VCo2Ga (Pm-3m)

VCo2Ga was modelled from VCo2Ga (Fm-3m) by rearranging the V and Ga atoms into a pattern of space group Pm-3m.

Method
We optimised the atoms and lattice with plane-wave PBEsol in VASP, keeping the symmetry. We then ran r2SCAN (GPAW) on the result. For comparison we relaxed it with the machine-learned potential PET-OMat-S.

Computing times, on virtual CPUs of a shared Intel Xeon server
Method | k-points | One run
PBEsol (VASP) | 6×6×6 | not given
r2SCAN (GPAW) | 6×6×6 | 8.5 min on 8 CPUs
PET-OMat-S | n/a | under 1 s on 1 CPU
PBEsol+DMFT (w2dynamics) | 8×8×8 | not given
One run is the wall time to compute the 16-atom cell from scratch, at fixed geometry with those k-points, plus any analysis of its bands, orbitals and charges, which differs between methods. DMFT's k-points and times are for primitive cells, which can have fewer atoms, and one run covers its bands and all the iterations of its loop.

Bulk VCo2Ga (Pm-3m order) was computed with parallel spins. At its relaxed geometry under PBEsol, one antiparallel start ends about 40 meV per magnetic atom higher, and no other order was tried.

Properties
Method | Formation energy (eV/atom) | Spin moment per atom (μB) | Volume per atom (Å³) | Bulk modulus (GPa)
PBEsol | −0.290 | 0.50 | 11.56 | n/a
PET-OMat-S | −0.256 | n/a | 12.12 | 173
r2SCAN | n/a | 0.50 | n/a | n/a

It has no band gap in PBEsol, and the states at the Fermi level are mainly Co d and V d. Dynamical mean-field theory (PBEsol+DMFT in w2dynamics; U = 7.3 eV and J = 0.88 eV on Co d; U = 4.9 eV and J = 0.64 eV on V d) describes the paramagnet at 600 K. Such results depend on U and J. The paramagnet is a Fermi liquid. It has a mass enhancement of 1.7 and no large unscreened d moment.

Experiment
A sample of this composition has been made, with a cell that fits Fm-3m (Yu et al., 2022).

Stability
At 0 K, PET-OMat-S finds no imaginary vibration at the zone centre. In PBEsol another ordering, of space group Fm-3m, lies 55 meV/atom lower.

Structure
The crystal is cubic (Pm-3m). Its primitive cell in extended XYZ format, in Å:
16
Lattice="-5.6981 0 0 0 0 5.6981 0 5.6981 0" pbc="T T T"
V 0 0 0
V 0 2.849 2.849
V -2.849 2.849 0
V 0 2.849 0
Ga -2.849 0 2.849
Ga -2.849 2.849 2.849
Ga -2.849 0 0
Ga 0 0 2.849
Co -4.303 1.454 1.395
Co -4.303 4.244 4.303
Co -1.395 4.244 1.395
Co -1.395 1.454 4.303
Co -1.395 4.244 4.303
Co -1.395 1.454 1.395
Co -4.303 1.454 4.303
Co -4.303 4.244 1.395